Computed properties of Si6H16O4P2 (P-1)

Si6H16O4P2 was built from C6H16O4P2 (P-1) by replacing C by Si.

We optimised the atoms and lattice with plane-wave rVV10 in our DFT code, keeping the symmetry. We then ran the hybrid HSE06+D3(BJ) (our DFT code) on the result. For comparison we relaxed it with the machine-learned potential SevenNet-0+D3(BJ).

Computing times, on virtual CPUs of a shared AMD EPYC server
Method | k-points | One run
rVV10 (our DFT code) | 4×3×2 | 31 s on 1 CPU
r2SCAN+D3(BJ) (GPAW) | 4×3×2 | not given
DD-RSH-CAM (our DFT code) | 2×2×1 | 36 s on 1 CPU
HSE06+D3(BJ) (our DFT code) | 3×3×2 | 70 s on 1 CPU
HSE06+BSE (VASP) | 4×3×2 | not given
SevenNet-0+D3(BJ) | n/a | under 1 s on 1 CPU
One run is the wall time to compute the 28-atom cell from scratch, at fixed geometry with those k-points, plus any analysis of its bands, orbitals and charges, which differs between methods. One run of DD-RSH-CAM (our DFT code) leaves out the run for its permittivity. Semilocal runs correct the energies, forces and stresses of HSE06+D3(BJ) (our DFT code) for a coarse k-mesh, and a single run's time leaves them out. The time of a method with +BSE in its name includes its semilocal bands and screening, but not the run whose gap it borrows.

An atom moved by 1.1 Å as the cell relaxed, so its bonds may not be those that it was built with. The formation energy's elemental references include orthorhombic P. The HSE06+D3(BJ) k-mesh is coarse, which can put its gap about 0.05 eV off.

Triclinic, P-1 (No. 2), with a = 5.498 Å, b = 6.753 Å, c = 10.489 Å, α = 79.7°, β = 75.3°, γ = 77.4°
H 2i (0.034, 0.219, 0.9567), 2i (0.112, 0.978, 0.1181), 2i (0.274, 0.281, 0.6410), 2i (0.702, 0.512, 0.1955), 2i (0.498, 0.328, 0.0597), 2i (0.527, 0.003, 0.2088), 2i (0.730, 0.102, 0.3699), 2i (0.291, 0.737, 0.4381)
Si 2i (0.123, 0.402, 0.7500), 2i (0.353, 0.190, 0.1627), 2i (0.887, 0.152, 0.4534)
O 2i (0.035, 0.748, 0.1259), 2i (0.152, 0.119, 0.0908)
P 2i (0.167, 0.360, 0.3402)

Band gap (eV): rVV10 gives 3.34, HSE06+D3(BJ) gives 4.52
Formation energy (eV/atom): rVV10 gives −0.515, SevenNet-0+D3(BJ) gives −0.531
Volume per atom (Å³): rVV10 gives 13.02, SevenNet-0+D3(BJ) gives 11.58
Bulk modulus (GPa): rVV10 gives 13, SevenNet-0+D3(BJ) gives 9

In rVV10 the gap is indirect. The hybrid DD-RSH-CAM in our DFT code disagrees on the band gap, giving 5.96 eV. Excitons were added by the Bethe-Salpeter equation (HSE06+BSE, in VASP), on r2SCAN bands moved rigidly to the gap of HSE06+D3(BJ). In tests, such excitons' binding energies lay 10 to 90% above those of published calculations. The ions are held still. In a polar crystal their screening weakens the real binding, at times severalfold if it is well under 1 eV. The equation's k-mesh and limited bands can put its refractive index 5% off, or 10% near the absorption edge. HSE06's gap is often 1 to 3 eV too narrow in a wide-gap crystal, and about 1 eV in a thin film, which puts the excitons too low by as much, and an index up to 15% too high. In HSE06+BSE, the lowest direct exciton's binding energy is 1.22 eV and the mean refractive index at 589 nm is 1.98. The binding energy counts from the smallest direct gap, and that exciton is dark or weak.

At 0 K, rVV10 finds no imaginary vibration at the zone centre.